Trigonal Hf2ZrNb2N5 from first principles

The starting structure is that of HfN (Fm-3m), with 2/5 of the Hf replaced by Nb and 1/5 of the Hf replaced by Zr in one ordered arrangement.

PBE: plane-wave DFT (VASP), gave the structure
MACE-MPA-0: machine-learned potential, relaxed for itself

Computing times, on virtual CPUs of a shared server
Method | k-points | One run
PBE (VASP) | 11×11×11 | 3.2 min on 6 CPUs
r2SCAN (VASP) | 11×11×11 | 8.2 min on 8 CPUs
MACE-MPA-0 | n/a | under 1 s on 1 CPU
One run is the wall time to compute the 10-atom cell from scratch, at fixed geometry with those k-points, plus any analysis of its bands, orbitals and charges, which differs between methods.

A machine-learned potential finds that this structure, once disturbed, distorts and gains at least 18 meV per atom. The density of states is a broadened average over interpolated bands, and can be 20% or more from the value at the Fermi level itself.

Trigonal, R-3m (No. 166, hexagonal axes), with a = 3.175 Å, c = 39.188 Å
N 3a (0, 0, 0), 6c (0, 0, 0.3988), 6c (0, 0, 0.2027)
Zr 3b (0, 0, 1/2)
Nb 6c (0, 0, 0.3007)
Hf 6c (0, 0, 0.0981)

At 0 K, MACE-MPA-0 finds it unstable, with imaginary vibration in a supercell of 40 atoms (down to 108i cm⁻¹).

Property | PBE | MACE-MPA-0
Formation energy (eV/atom) | −1.460 | −1.489
Volume per atom (Å³) | 11.40 | 11.49
Bulk modulus (GPa) | n/a | 283
Density of states at E_F (states/eV per atom) | 0.37 | n/a

It has no band gap in PBE.